Relaxed structures: Rh5CoAl4

The outermost plane of Al on both faces of a (110) film of Rh5CoAl4 was replaced by Ni, Cu or Ga. The film has 40 atoms in its cell. They relaxed, at the in-plane lattice that an earlier step gave it.

A (110) film of Rh5CoAl4, about 8 Å thick, spin-polarized, relaxed in PBEsol:
40
Lattice="14.919 0 0 0 4.1723 0 0 0 19.2582" pbc="T T F"
Al 2.94 2.086 6.392
Al 5.968 2.086 6.411
Al 8.951 2.086 6.411
Al 11.979 2.086 6.392
Rh 4.471 0 6.541
Rh 7.459 0 6.545
Rh 10.448 0 6.541
Rh 1.467 0 6.662
Rh 13.452 0 6.662
Co 0 2.086 6.669
Al 3.026 0 8.572
Al 5.978 0 8.555
Al 8.941 0 8.555
Al 11.893 0 8.572
Rh 1.576 2.086 8.594
Rh 4.516 2.086 8.594
Rh 7.459 2.086 8.602
Rh 10.403 2.086 8.594
Rh 13.343 2.086 8.594
Co 0 0 8.72
Co 0 2.086 10.538
Rh 1.576 0 10.664
Rh 4.516 0 10.664
Rh 7.459 0 10.657
Rh 10.403 0 10.664
Rh 13.343 0 10.664
Al 3.026 2.086 10.686
Al 5.978 2.086 10.703
Al 8.941 2.086 10.703
Al 11.893 2.086 10.686
Co 0 0 12.59
Rh 1.467 2.086 12.596
Rh 13.452 2.086 12.596
Rh 4.471 2.086 12.717
Rh 7.459 2.086 12.713
Rh 10.448 2.086 12.717
Al 5.968 0 12.847
Al 8.951 0 12.847
Al 2.94 0 12.867
Al 11.979 0 12.867

A (110) film of Rh5CoAl4, about 8 Å thick, spin-polarized, relaxed in r2SCAN:
40
Lattice="14.919 0 0 0 4.1723 0 0 0 19.2582" pbc="T T F"
Al 2.955 2.086 6.414
Al 5.969 2.086 6.421
Al 8.95 2.086 6.421
Al 11.964 2.086 6.414
Rh 4.482 0 6.532
Rh 7.459 0 6.534
Rh 10.437 0 6.532
Rh 1.494 0 6.604
Rh 13.425 0 6.604
Co 0 2.086 6.588
Al 5.975 0 8.548
Al 8.944 0 8.548
Co 0 0 8.638
Al 3.009 0 8.562
Al 11.91 0 8.562
Rh 1.559 2.086 8.597
Rh 4.506 2.086 8.597
Rh 7.459 2.086 8.603
Rh 10.413 2.086 8.597
Rh 13.36 2.086 8.597
Co 0 2.086 10.62
Rh 1.559 0 10.661
Rh 4.506 0 10.661
Rh 7.459 0 10.655
Rh 10.413 0 10.661
Rh 13.36 0 10.661
Al 3.009 2.086 10.697
Al 5.975 2.086 10.71
Al 8.944 2.086 10.71
Al 11.91 2.086 10.697
Co 0 0 12.67
Rh 1.494 2.086 12.654
Rh 4.482 2.086 12.726
Rh 7.459 2.086 12.724
Rh 10.437 2.086 12.726
Rh 13.425 2.086 12.654
Al 2.955 0 12.844
Al 5.969 0 12.837
Al 8.95 0 12.837
Al 11.964 0 12.844

A (110) film of Rh5CoAl4, about 8 Å thick, with Ni for the outermost Al, spin-polarized, relaxed in PBEsol:
40
Lattice="14.919 0 0 0 4.1723 0 0 0 19.4757" pbc="T T F"
Ni 3.048 2.086 6.627
Ni 5.987 2.086 6.613
Ni 8.932 2.086 6.613
Ni 11.871 2.086 6.627
Rh 4.514 0 6.718
Rh 7.459 0 6.715
Rh 10.405 0 6.718
Rh 1.518 0 6.792
Rh 13.401 0 6.792
Co 0 2.086 6.859
Al 3.051 0 8.672
Al 5.991 0 8.671
Al 8.928 0 8.671
Al 11.868 0 8.672
Rh 1.6 2.086 8.721
Rh 4.526 2.086 8.697
Rh 7.459 2.086 8.701
Rh 10.393 2.086 8.697
Rh 13.319 2.086 8.721
Co 0 0 8.803
Co 0 2.086 10.672
Rh 1.6 0 10.755
Rh 4.526 0 10.779
Rh 7.459 0 10.775
Rh 10.393 0 10.779
Rh 13.319 0 10.755
Al 3.051 2.086 10.804
Al 5.991 2.086 10.804
Al 8.928 2.086 10.804
Al 11.868 2.086 10.804
Co 0 0 12.616
Rh 1.518 2.086 12.684
Rh 13.401 2.086 12.684
Ni 3.048 0 12.849
Ni 11.871 0 12.849
Rh 4.514 2.086 12.757
Rh 7.459 2.086 12.761
Rh 10.405 2.086 12.757
Ni 5.987 0 12.863
Ni 8.932 0 12.863

A (110) film of Rh5CoAl4, about 8 Å thick, with Ni for the outermost Al, spin-polarized, relaxed in r2SCAN (doubtful):
40
Lattice="14.919 0 0 0 4.1723 0 0 0 19.4757" pbc="T T F"
Co 0 2.086 6.646
Ni 3.018 2.086 6.611
Ni 5.976 2.086 6.601
Ni 8.943 2.086 6.601
Ni 11.9 2.086 6.611
Rh 1.522 0 6.707
Rh 4.485 0 6.703
Rh 7.459 0 6.694
Rh 10.434 0 6.703
Rh 13.396 0 6.707
Co 0 0 8.659
Al 3.002 0 8.682
Al 5.978 0 8.673
Al 8.941 0 8.673
Al 11.917 0 8.682
Rh 1.505 2.086 8.699
Rh 4.489 2.086 8.692
Rh 7.459 2.086 8.691
Rh 10.43 2.086 8.692
Rh 13.413 2.086 8.699
Rh 1.505 0 10.776
Rh 4.489 0 10.784
Rh 7.459 0 10.785
Rh 10.43 0 10.784
Rh 13.413 0 10.776
Co 0 2.086 10.817
Al 3.002 2.086 10.794
Al 5.978 2.086 10.803
Al 8.941 2.086 10.803
Al 11.917 2.086 10.794
Co 0 0 12.83
Rh 1.522 2.086 12.768
Rh 4.485 2.086 12.773
Rh 7.459 2.086 12.782
Rh 10.434 2.086 12.773
Rh 13.396 2.086 12.768
Ni 3.018 0 12.865
Ni 5.976 0 12.875
Ni 8.943 0 12.875
Ni 11.9 0 12.865

A (110) film of Rh5CoAl4, about 8 Å thick, with Cu for the outermost Al, spin-polarized, relaxed in PBEsol:
40
Lattice="14.919 0 0 0 4.1723 0 0 0 19.4757" pbc="T T F"
Cu 3.002 2.086 6.549
Cu 11.917 2.086 6.549
Cu 5.976 2.086 6.561
Cu 8.943 2.086 6.561
Rh 4.498 0 6.73
Rh 7.459 0 6.741
Rh 10.421 0 6.73
Rh 1.46 0 6.796
Rh 13.459 0 6.796
Co 0 2.086 6.856
Al 3.04 0 8.673
Al 5.982 0 8.693
Al 8.937 0 8.693
Al 11.879 0 8.673
Rh 1.591 2.086 8.719
Rh 4.507 2.086 8.707
Rh 7.459 2.086 8.705
Rh 10.412 2.086 8.707
Rh 13.328 2.086 8.719
Co 0 0 8.831
Co 0 2.086 10.645
Rh 1.591 0 10.757
Rh 4.507 0 10.769
Rh 7.459 0 10.77
Rh 10.412 0 10.769
Rh 13.328 0 10.757
Al 3.04 2.086 10.803
Al 5.982 2.086 10.782
Al 8.937 2.086 10.782
Al 11.879 2.086 10.803
Co 0 0 12.62
Rh 1.46 2.086 12.679
Rh 4.498 2.086 12.746
Rh 7.459 2.086 12.735
Rh 10.421 2.086 12.746
Rh 13.459 2.086 12.679
Cu 3.002 0 12.927
Cu 5.976 0 12.915
Cu 8.943 0 12.915
Cu 11.917 0 12.927

A (110) film of Rh5CoAl4, about 8 Å thick, with Cu for the outermost Al, spin-polarized, relaxed in r2SCAN:
40
Lattice="14.919 0 0 0 4.1723 0 0 0 19.4757" pbc="T T F"
Cu 2.999 2.086 6.551
Cu 5.965 2.086 6.569
Cu 8.954 2.086 6.569
Cu 11.92 2.086 6.551
Rh 1.511 0 6.714
Rh 4.489 0 6.727
Rh 7.459 0 6.74
Rh 10.43 0 6.727
Rh 13.408 0 6.714
Co 0 2.086 6.684
Co 0 0 8.665
Al 3.006 0 8.675
Al 5.97 0 8.696
Al 8.949 0 8.696
Al 11.913 0 8.675
Rh 1.505 2.086 8.718
Rh 4.473 2.086 8.712
Rh 7.459 2.086 8.71
Rh 10.446 2.086 8.712
Rh 13.414 2.086 8.718
Rh 1.505 0 10.758
Rh 4.473 0 10.764
Rh 7.459 0 10.766
Rh 10.446 0 10.764
Rh 13.414 0 10.758
Co 0 2.086 10.811
Al 3.006 2.086 10.8
Al 5.97 2.086 10.78
Al 8.949 2.086 10.78
Al 11.913 2.086 10.8
Rh 4.489 2.086 12.749
Rh 7.459 2.086 12.736
Rh 10.43 2.086 12.749
Co 0 0 12.791
Rh 1.511 2.086 12.762
Rh 13.408 2.086 12.762
Cu 2.999 0 12.924
Cu 5.965 0 12.907
Cu 8.954 0 12.907
Cu 11.92 0 12.924

A (110) film of Rh5CoAl4, about 8 Å thick, with Ga for the outermost Al, spin-polarized, relaxed in PBEsol:
40
Lattice="14.919 0 0 0 4.1723 0 0 0 19.4757" pbc="T T F"
Ga 2.915 2.086 6.421
Ga 12.004 2.086 6.421
Ga 5.963 2.086 6.451
Ga 8.956 2.086 6.451
Rh 4.473 0 6.652
Rh 7.459 0 6.659
Rh 10.446 0 6.652
Rh 1.479 0 6.786
Rh 13.44 0 6.786
Co 0 2.086 6.814
Al 3.043 0 8.691
Al 5.981 0 8.678
Al 8.938 0 8.678
Al 11.876 0 8.691
Rh 1.583 2.086 8.711
Rh 4.52 2.086 8.7
Rh 7.459 2.086 8.709
Rh 10.399 2.086 8.7
Rh 13.336 2.086 8.711
Co 0 0 8.835
Co 0 2.086 10.64
Rh 1.583 0 10.765
Rh 4.52 0 10.776
Rh 7.459 0 10.767
Rh 10.399 0 10.776
Rh 13.336 0 10.765
Al 3.043 2.086 10.784
Al 5.981 2.086 10.798
Al 8.938 2.086 10.798
Al 11.876 2.086 10.784
Co 0 0 12.662
Rh 1.479 2.086 12.69
Rh 13.44 2.086 12.69
Rh 4.473 2.086 12.824
Rh 7.459 2.086 12.817
Rh 10.446 2.086 12.824
Ga 5.963 0 13.025
Ga 8.956 0 13.025
Ga 2.915 0 13.055
Ga 12.004 0 13.055

A (110) film of Rh5CoAl4, about 8 Å thick, with Ga for the outermost Al, spin-polarized, relaxed in r2SCAN:
40
Lattice="14.919 0 0 0 4.1723 0 0 0 19.4757" pbc="T T F"
Ga 2.928 2.086 6.433
Ga 11.991 2.086 6.433
Ga 5.963 2.086 6.453
Ga 8.956 2.086 6.453
Rh 4.483 0 6.646
Rh 10.436 0 6.646
Rh 1.506 0 6.727
Rh 7.459 0 6.651
Rh 13.413 0 6.727
Co 0 2.086 6.71
Al 3.021 0 8.687
Al 5.976 0 8.677
Al 8.943 0 8.677
Al 11.898 0 8.687
Rh 1.561 2.086 8.71
Rh 4.507 2.086 8.702
Rh 7.459 2.086 8.71
Rh 10.412 2.086 8.702
Rh 13.358 2.086 8.71
Co 0 0 8.76
Co 0 2.086 10.716
Rh 1.561 0 10.766
Rh 4.507 0 10.773
Rh 7.459 0 10.765
Rh 10.412 0 10.773
Rh 13.358 0 10.766
Al 3.021 2.086 10.789
Al 5.976 2.086 10.799
Al 8.943 2.086 10.799
Al 11.898 2.086 10.789
Rh 1.506 2.086 12.749
Rh 13.413 2.086 12.749
Co 0 0 12.765
Rh 4.483 2.086 12.829
Rh 7.459 2.086 12.824
Rh 10.436 2.086 12.829
Ga 2.928 0 13.043
Ga 5.963 0 13.022
Ga 8.956 0 13.022
Ga 11.991 0 13.043
